Relaxed structures: In3Ga2P3As2

Biaxial strain was applied to In3Ga2P3As2 in the (001) plane. Positive strain is tensile. Indices refer to the conventional cell of the ordered crystal (Imm2). On the tetragonal axes of the simpler crystal in which P and As aren't told apart, (001) is of the type {001}. The atoms and the rest of the lattice relaxed, so that the only stress is the imposed one.

In3Ga2P3As2 (Imm2), relaxed in HSE06 (our DFT code):
{"group": "Imm2", "cell": {"a": 4.099, "b": 4.099, "c": 29.206}, "sites": [["As", "2a", 0, 0, 0.346], ["As", "2a", 0, 0, 0.7511], ["Ga", "2b", 0, 0.5, 0.6], ["Ga", "2b", 0, 0.5, 0.7986], ["In", "2b", 0, 0.5, 0.0043], ["In", "2b", 0, 0.5, 0.1958], ["In", "2b", 0, 0.5, 0.4013], ["P", "2a", 0, 0, 0.1441], ["P", "2a", 0, 0, 0.556], ["P", "2a", 0, 0, 0.9528]]}

In3Ga2P3As2 (Imm2), relaxed in PBEsol (our DFT code):
{"group": "Imm2", "cell": {"a": 4.086, "b": 4.087, "c": 29.025}, "sites": [["As", "2b", 0, 0.5, 0.3458], ["As", "2b", 0, 0.5, 0.7512], ["Ga", "2a", 0, 0, 0.6], ["Ga", "2a", 0, 0, 0.7985], ["In", "2a", 0, 0, 0.0044], ["In", "2a", 0, 0, 0.1957], ["In", "2a", 0, 0, 0.4014], ["P", "2b", 0, 0.5, 0.1438], ["P", "2b", 0, 0.5, 0.5563], ["P", "2b", 0, 0.5, 0.9529]]}

In3Ga2P3As2 (Imm2), relaxed in GAM (VASP):
{"group": "Imm2", "cell": {"a": 4.164, "b": 4.165, "c": 29.597}, "sites": [["As", "2a", 0, 0, 0.3471], ["As", "2a", 0, 0, 0.7502], ["Ga", "2b", 0, 0.5, 0.5993], ["Ga", "2b", 0, 0.5, 0.7987], ["In", "2b", 0, 0.5, 0.0046], ["In", "2b", 0, 0.5, 0.1943], ["In", "2b", 0, 0.5, 0.4031], ["P", "2a", 0, 0, 0.1432], ["P", "2a", 0, 0, 0.5556], ["P", "2a", 0, 0, 0.9539]]}

In3Ga2P3As2 (Imm2), relaxed in r2SCAN+D4 (our DFT code):
{"group": "Imm2", "cell": {"a": 4.083, "b": 4.083, "c": 29.07}, "sites": [["As", "2a", 0, 0, 0.3456], ["As", "2a", 0, 0, 0.7513], ["Ga", "2b", 0, 0.5, 0.6001], ["Ga", "2b", 0, 0.5, 0.7985], ["In", "2b", 0, 0.5, 0.0044], ["In", "2b", 0, 0.5, 0.1959], ["In", "2b", 0, 0.5, 0.4011], ["P", "2a", 0, 0, 0.1439], ["P", "2a", 0, 0, 0.5564], ["P", "2a", 0, 0, 0.9528]]}

In3Ga2P3As2 (Imm2), relaxed in HISS (our DFT code):
{"group": "Imm2", "cell": {"a": 4.069, "b": 4.07, "c": 29.022}, "sites": [["As", "2a", 0, 0, 0.3459], ["As", "2a", 0, 0, 0.7512], ["Ga", "2b", 0, 0.5, 0.6001], ["Ga", "2b", 0, 0.5, 0.7986], ["In", "2b", 0, 0.5, 0.0042], ["In", "2b", 0, 0.5, 0.1959], ["In", "2b", 0, 0.5, 0.4012], ["P", "2a", 0, 0, 0.1442], ["P", "2a", 0, 0, 0.556], ["P", "2a", 0, 0, 0.9527]]}

In3Ga2P3As2 (Imm2), relaxed in LDA (SIESTA):
{"group": "Imm2", "cell": {"a": 4.073, "b": 4.074, "c": 28.922}, "sites": [["As", "2a", 0, 0, 0.346], ["As", "2a", 0, 0, 0.7511], ["Ga", "2b", 0, 0.5, 0.6], ["Ga", "2b", 0, 0.5, 0.7985], ["In", "2b", 0, 0.5, 0.0044], ["In", "2b", 0, 0.5, 0.1957], ["In", "2b", 0, 0.5, 0.4014], ["P", "2a", 0, 0, 0.1439], ["P", "2a", 0, 0, 0.5562], ["P", "2a", 0, 0, 0.9529]]}

In3Ga2P3As2 (Imm2), -1% biaxial strain in the (001) plane, relaxed in HSE06 (our DFT code):
{"group": "Imm2", "cell": {"a": 4.058, "b": 4.058, "c": 29.487}, "sites": [["As", "2a", 0, 0, 0.3459], ["As", "2a", 0, 0, 0.7512], ["Ga", "2b", 0, 0.5, 0.6], ["Ga", "2b", 0, 0.5, 0.7986], ["In", "2b", 0, 0.5, 0.0042], ["In", "2b", 0, 0.5, 0.1959], ["In", "2b", 0, 0.5, 0.4013], ["P", "2a", 0, 0, 0.1441], ["P", "2a", 0, 0, 0.556], ["P", "2a", 0, 0, 0.9527]]}

In3Ga2P3As2 (Imm2), -1% biaxial strain in the (001) plane, relaxed in PBEsol (our DFT code):
{"group": "Imm2", "cell": {"a": 4.046, "b": 4.046, "c": 29.321}, "sites": [["As", "2b", 0, 0.5, 0.3458], ["As", "2b", 0, 0.5, 0.7512], ["Ga", "2a", 0, 0, 0.6001], ["Ga", "2a", 0, 0, 0.7985], ["In", "2a", 0, 0, 0.0044], ["In", "2a", 0, 0, 0.1958], ["In", "2a", 0, 0, 0.4013], ["P", "2b", 0, 0.5, 0.1439], ["P", "2b", 0, 0.5, 0.5563], ["P", "2b", 0, 0.5, 0.9528]]}

In3Ga2P3As2 (Imm2), -1% biaxial strain in the (001) plane, relaxed in r2SCAN (our DFT code):
{"group": "Imm2", "cell": {"a": 4.057, "b": 4.057, "c": 29.455}, "sites": [["As", "2b", 0, 0.5, 0.3456], ["As", "2b", 0, 0.5, 0.7514], ["Ga", "2a", 0, 0, 0.6001], ["Ga", "2a", 0, 0, 0.7985], ["In", "2a", 0, 0, 0.0043], ["In", "2a", 0, 0, 0.196], ["In", "2a", 0, 0, 0.4011], ["P", "2b", 0, 0.5, 0.144], ["P", "2b", 0, 0.5, 0.5563], ["P", "2b", 0, 0.5, 0.9527]]}

In3Ga2P3As2 (Imm2), -1% biaxial strain in the (001) plane, relaxed in r2SCAN+D4 (our DFT code):
{"group": "Imm2", "cell": {"a": 4.042, "b": 4.043, "c": 29.36}, "sites": [["As", "2a", 0, 0, 0.3456], ["As", "2a", 0, 0, 0.7514], ["Ga", "2b", 0, 0.5, 0.6002], ["Ga", "2b", 0, 0.5, 0.7985], ["In", "2b", 0, 0.5, 0.0044], ["In", "2b", 0, 0.5, 0.1959], ["In", "2b", 0, 0.5, 0.4011], ["P", "2a", 0, 0, 0.144], ["P", "2a", 0, 0, 0.5564], ["P", "2a", 0, 0, 0.9527]]}

In3Ga2P3As2 (Imm2), -1% biaxial strain in the (001) plane, relaxed in HISS (our DFT code):
{"group": "Imm2", "cell": {"a": 4.029, "b": 4.029, "c": 29.296}, "sites": [["As", "2a", 0, 0, 0.3459], ["As", "2a", 0, 0, 0.7513], ["Ga", "2b", 0, 0.5, 0.6001], ["Ga", "2b", 0, 0.5, 0.7986], ["In", "2b", 0, 0.5, 0.0042], ["In", "2b", 0, 0.5, 0.196], ["In", "2b", 0, 0.5, 0.4012], ["P", "2a", 0, 0, 0.1442], ["P", "2a", 0, 0, 0.556], ["P", "2a", 0, 0, 0.9527]]}

In3Ga2P3As2 (Imm2), +1% biaxial strain in the (001) plane, relaxed in HSE06 (our DFT code):
{"group": "Imm2", "cell": {"a": 4.14, "b": 4.14, "c": 28.921}, "sites": [["As", "2a", 0, 0, 0.346], ["As", "2a", 0, 0, 0.7511], ["Ga", "2b", 0, 0.5, 0.6], ["Ga", "2b", 0, 0.5, 0.7985], ["In", "2b", 0, 0.5, 0.0043], ["In", "2b", 0, 0.5, 0.1958], ["In", "2b", 0, 0.5, 0.4014], ["P", "2a", 0, 0, 0.144], ["P", "2a", 0, 0, 0.556], ["P", "2a", 0, 0, 0.9528]]}

In3Ga2P3As2 (Imm2), +1% biaxial strain in the (001) plane, relaxed in PBEsol (our DFT code):
{"group": "Imm2", "cell": {"a": 4.127, "b": 4.128, "c": 28.724}, "sites": [["As", "2a", 0, 0, 0.3459], ["As", "2a", 0, 0, 0.7511], ["Ga", "2b", 0, 0.5, 0.6], ["Ga", "2b", 0, 0.5, 0.7985], ["In", "2b", 0, 0.5, 0.0045], ["In", "2b", 0, 0.5, 0.1956], ["In", "2b", 0, 0.5, 0.4014], ["P", "2a", 0, 0, 0.1438], ["P", "2a", 0, 0, 0.5563], ["P", "2a", 0, 0, 0.9529]]}

In3Ga2P3As2 (Imm2), +1% biaxial strain in the (001) plane, relaxed in r2SCAN (our DFT code):
{"group": "Imm2", "cell": {"a": 4.139, "b": 4.139, "c": 28.88}, "sites": [["As", "2b", 0, 0.5, 0.3457], ["As", "2b", 0, 0.5, 0.7513], ["Ga", "2a", 0, 0, 0.6001], ["Ga", "2a", 0, 0, 0.7985], ["In", "2a", 0, 0, 0.0044], ["In", "2a", 0, 0, 0.1958], ["In", "2a", 0, 0, 0.4012], ["P", "2b", 0, 0.5, 0.1439], ["P", "2b", 0, 0.5, 0.5563], ["P", "2b", 0, 0.5, 0.9528]]}

In3Ga2P3As2 (Imm2), +1% biaxial strain in the (001) plane, relaxed in r2SCAN+D4 (our DFT code):
{"group": "Imm2", "cell": {"a": 4.124, "b": 4.124, "c": 28.775}, "sites": [["As", "2a", 0, 0, 0.3457], ["As", "2a", 0, 0, 0.7513], ["Ga", "2b", 0, 0.5, 0.6001], ["Ga", "2b", 0, 0.5, 0.7984], ["In", "2b", 0, 0.5, 0.0045], ["In", "2b", 0, 0.5, 0.1958], ["In", "2b", 0, 0.5, 0.4012], ["P", "2a", 0, 0, 0.1439], ["P", "2a", 0, 0, 0.5564], ["P", "2a", 0, 0, 0.9528]]}

In3Ga2P3As2 (Imm2), +1% biaxial strain in the (001) plane, relaxed in HISS (our DFT code):
{"group": "Imm2", "cell": {"a": 4.11, "b": 4.111, "c": 28.74}, "sites": [["As", "2b", 0, 0.5, 0.346], ["As", "2b", 0, 0.5, 0.7512], ["Ga", "2a", 0, 0, 0.6], ["Ga", "2a", 0, 0, 0.7986], ["In", "2a", 0, 0, 0.0042], ["In", "2a", 0, 0, 0.1959], ["In", "2a", 0, 0, 0.4013], ["P", "2b", 0, 0.5, 0.1441], ["P", "2b", 0, 0.5, 0.556], ["P", "2b", 0, 0.5, 0.9527]]}

In3Ga2P3As2 (Imm2), +2% biaxial strain in the (001) plane, relaxed in HSE06 (our DFT code):
{"group": "Imm2", "cell": {"a": 4.181, "b": 4.181, "c": 28.631}, "sites": [["As", "2a", 0, 0, 0.3461], ["As", "2a", 0, 0, 0.751], ["Ga", "2b", 0, 0.5, 0.6], ["Ga", "2b", 0, 0.5, 0.7985], ["In", "2b", 0, 0.5, 0.0044], ["In", "2b", 0, 0.5, 0.1957], ["In", "2b", 0, 0.5, 0.4014], ["P", "2a", 0, 0, 0.144], ["P", "2a", 0, 0, 0.556], ["P", "2a", 0, 0, 0.9529]]}

In3Ga2P3As2 (Imm2), +2% biaxial strain in the (001) plane, relaxed in PBEsol (our DFT code):
{"group": "Imm2", "cell": {"a": 4.168, "b": 4.169, "c": 28.417}, "sites": [["As", "2a", 0, 0, 0.3459], ["As", "2a", 0, 0, 0.7511], ["Ga", "2b", 0, 0.5, 0.6], ["Ga", "2b", 0, 0.5, 0.7985], ["In", "2b", 0, 0.5, 0.0046], ["In", "2b", 0, 0.5, 0.1955], ["In", "2b", 0, 0.5, 0.4015], ["P", "2a", 0, 0, 0.1437], ["P", "2a", 0, 0, 0.5563], ["P", "2a", 0, 0, 0.953]]}

In3Ga2P3As2 (Imm2), +2% biaxial strain in the (001) plane, relaxed in r2SCAN (our DFT code):
{"group": "Imm2", "cell": {"a": 4.18, "b": 4.18, "c": 28.584}, "sites": [["As", "2b", 0, 0.5, 0.3458], ["As", "2b", 0, 0.5, 0.7512], ["Ga", "2a", 0, 0, 0.6001], ["Ga", "2a", 0, 0, 0.7985], ["In", "2a", 0, 0, 0.0045], ["In", "2a", 0, 0, 0.1957], ["In", "2a", 0, 0, 0.4012], ["P", "2b", 0, 0.5, 0.1439], ["P", "2b", 0, 0.5, 0.5563], ["P", "2b", 0, 0.5, 0.9529]]}

In3Ga2P3As2 (Imm2), +2% biaxial strain in the (001) plane, relaxed in GAM (VASP):
{"group": "Imm2", "cell": {"a": 4.248, "b": 4.248, "c": 29.09}, "sites": [["As", "2a", 0, 0, 0.3472], ["As", "2a", 0, 0, 0.7501], ["Ga", "2b", 0, 0.5, 0.5993], ["Ga", "2b", 0, 0.5, 0.7987], ["In", "2b", 0, 0.5, 0.0047], ["In", "2b", 0, 0.5, 0.1941], ["In", "2b", 0, 0.5, 0.4032], ["P", "2a", 0, 0, 0.1431], ["P", "2a", 0, 0, 0.5555], ["P", "2a", 0, 0, 0.954]]}

In3Ga2P3As2 (Imm2), +2% biaxial strain in the (001) plane, relaxed in r2SCAN+D4 (our DFT code):
{"group": "Imm2", "cell": {"a": 4.165, "b": 4.165, "c": 28.473}, "sites": [["As", "2a", 0, 0, 0.3457], ["As", "2a", 0, 0, 0.7512], ["Ga", "2b", 0, 0.5, 0.6001], ["Ga", "2b", 0, 0.5, 0.7984], ["In", "2b", 0, 0.5, 0.0045], ["In", "2b", 0, 0.5, 0.1957], ["In", "2b", 0, 0.5, 0.4012], ["P", "2a", 0, 0, 0.1438], ["P", "2a", 0, 0, 0.5564], ["P", "2a", 0, 0, 0.9529]]}

In3Ga2P3As2 (Imm2), +2% biaxial strain in the (001) plane, relaxed in HISS (our DFT code):
{"group": "Imm2", "cell": {"a": 4.151, "b": 4.151, "c": 28.456}, "sites": [["As", "2a", 0, 0, 0.346], ["As", "2a", 0, 0, 0.7511], ["Ga", "2b", 0, 0.5, 0.6], ["Ga", "2b", 0, 0.5, 0.7986], ["In", "2b", 0, 0.5, 0.0043], ["In", "2b", 0, 0.5, 0.1958], ["In", "2b", 0, 0.5, 0.4013], ["P", "2a", 0, 0, 0.1441], ["P", "2a", 0, 0, 0.556], ["P", "2a", 0, 0, 0.9528]]}

In3Ga2P3As2 (Imm2), +2% biaxial strain in the (001) plane, relaxed in LDA (SIESTA):
{"group": "Imm2", "cell": {"a": 4.155, "b": 4.155, "c": 28.315}, "sites": [["As", "2b", 0, 0.5, 0.346], ["As", "2b", 0, 0.5, 0.751], ["Ga", "2a", 0, 0, 0.6], ["Ga", "2a", 0, 0, 0.7985], ["In", "2a", 0, 0, 0.0045], ["In", "2a", 0, 0, 0.1955], ["In", "2a", 0, 0, 0.4015], ["P", "2b", 0, 0.5, 0.1438], ["P", "2b", 0, 0.5, 0.5562], ["P", "2b", 0, 0.5, 0.953]]}

In3Ga2P3As2 (Imm2), +2% biaxial strain in the (001) plane, other dimensions held, relaxed in HSE06 (our DFT code):
{"group": "Imm2", "cell": {"a": 4.181, "b": 4.181, "c": 29.206}, "sites": [["As", "2b", 0, 0.5, 0.3461], ["As", "2b", 0, 0.5, 0.751], ["Ga", "2a", 0, 0, 0.6], ["Ga", "2a", 0, 0, 0.7986], ["In", "2a", 0, 0, 0.0042], ["In", "2a", 0, 0, 0.1958], ["In", "2a", 0, 0, 0.4014], ["P", "2b", 0, 0.5, 0.1441], ["P", "2b", 0, 0.5, 0.5559], ["P", "2b", 0, 0.5, 0.9528]]}

In3Ga2P3As2 (Imm2), +2% biaxial strain in the (001) plane, other dimensions held, relaxed in PBEsol (our DFT code):
{"group": "Imm2", "cell": {"a": 4.168, "b": 4.169, "c": 29.025}, "sites": [["As", "2a", 0, 0, 0.346], ["As", "2a", 0, 0, 0.7511], ["Ga", "2b", 0, 0.5, 0.6], ["Ga", "2b", 0, 0.5, 0.7985], ["In", "2b", 0, 0.5, 0.0044], ["In", "2b", 0, 0.5, 0.1956], ["In", "2b", 0, 0.5, 0.4015], ["P", "2a", 0, 0, 0.1439], ["P", "2a", 0, 0, 0.5561], ["P", "2a", 0, 0, 0.9529]]}

In3Ga2P3As2 (Imm2), +2% biaxial strain in the (001) plane, other dimensions held, relaxed in r2SCAN (our DFT code):
{"group": "Imm2", "cell": {"a": 4.18, "b": 4.18, "c": 29.17}, "sites": [["As", "2b", 0, 0.5, 0.3458], ["As", "2b", 0, 0.5, 0.7512], ["Ga", "2a", 0, 0, 0.6001], ["Ga", "2a", 0, 0, 0.7985], ["In", "2a", 0, 0, 0.0044], ["In", "2a", 0, 0, 0.1958], ["In", "2a", 0, 0, 0.4012], ["P", "2b", 0, 0.5, 0.144], ["P", "2b", 0, 0.5, 0.5562], ["P", "2b", 0, 0.5, 0.9528]]}

In3Ga2P3As2 (Imm2), +2% biaxial strain in the (001) plane, other dimensions held, relaxed in r2SCAN+D4 (our DFT code):
{"group": "Imm2", "cell": {"a": 4.165, "b": 4.165, "c": 29.07}, "sites": [["As", "2a", 0, 0, 0.3458], ["As", "2a", 0, 0, 0.7512], ["Ga", "2b", 0, 0.5, 0.6001], ["Ga", "2b", 0, 0.5, 0.7985], ["In", "2b", 0, 0.5, 0.0044], ["In", "2b", 0, 0.5, 0.1958], ["In", "2b", 0, 0.5, 0.4012], ["P", "2a", 0, 0, 0.144], ["P", "2a", 0, 0, 0.5562], ["P", "2a", 0, 0, 0.9528]]}

In3Ga2P3As2 (Imm2), +2% biaxial strain in the (001) plane, other dimensions held, relaxed in HISS (our DFT code):
{"group": "Imm2", "cell": {"a": 4.151, "b": 4.151, "c": 29.022}, "sites": [["As", "2a", 0, 0, 0.3461], ["As", "2a", 0, 0, 0.7511], ["Ga", "2b", 0, 0.5, 0.6], ["Ga", "2b", 0, 0.5, 0.7986], ["In", "2b", 0, 0.5, 0.0042], ["In", "2b", 0, 0.5, 0.1959], ["In", "2b", 0, 0.5, 0.4013], ["P", "2a", 0, 0, 0.1442], ["P", "2a", 0, 0, 0.5559], ["P", "2a", 0, 0, 0.9527]]}
